NiAg (R-3m)

The starting structure is that of Ag (Fm-3m), with half of the Ag replaced by Ni in one ordered arrangement.

Method
VASP relaxed the cell in PBE, with PBE PAW potentials (Ni, Ag), a 450 eV cutoff, Gaussian smearing of 0.1 eV. A copy was also relaxed with the machine-learned potential SevenNet-l3i5.

Computing times, on virtual CPUs of a shared server
Method | k-points | One run
PBE (VASP) | 15×15×15 | 74 s on 1 CPU
r2SCAN (VASP) | 15×15×15 | 21 min on 1 CPU
SevenNet-l3i5 | n/a | under 1 s on 1 CPU
One run is the wall time to compute the 2-atom cell from scratch, at fixed geometry with those k-points, plus any analysis of its bands, orbitals and charges, which differs between methods.

The density of states is a broadened average over interpolated bands, and can be 20% or more from the value at the Fermi level itself. The properties listed below are for a state with no moment on Ni. The Fermi velocity is from interpolated bands, which at times puts it 10 to 20% too low.

Structure
{"space_group": "R-3m (No. 166, hexagonal axes)", "abc_angstrom": [2.741, 2.741, 13.217], "angles": [90, 90, 120], "sites": [["Ni", "3a", 0, 0, 0], ["Ag", "3b", 0, 0, 0.5]]}

Properties
Property | PBE | SevenNet-l3i5
Formation energy (eV/atom) | 0.271 | 0.300
Volume per atom (Å³) | 14.33 | 14.69
Bulk modulus (GPa) | n/a | 133
Density of states at E_F (states/eV per atom) | 1.03 | n/a
Mean Fermi velocity (10⁵ m/s) | 3.2 | n/a

It has no band gap in PBE, and the states at the Fermi level are mainly Ni d.

Stability
At 0 K, SevenNet-l3i5 finds no imaginary vibration in a supercell of 16 atoms. In PBE it is unstable against its elements.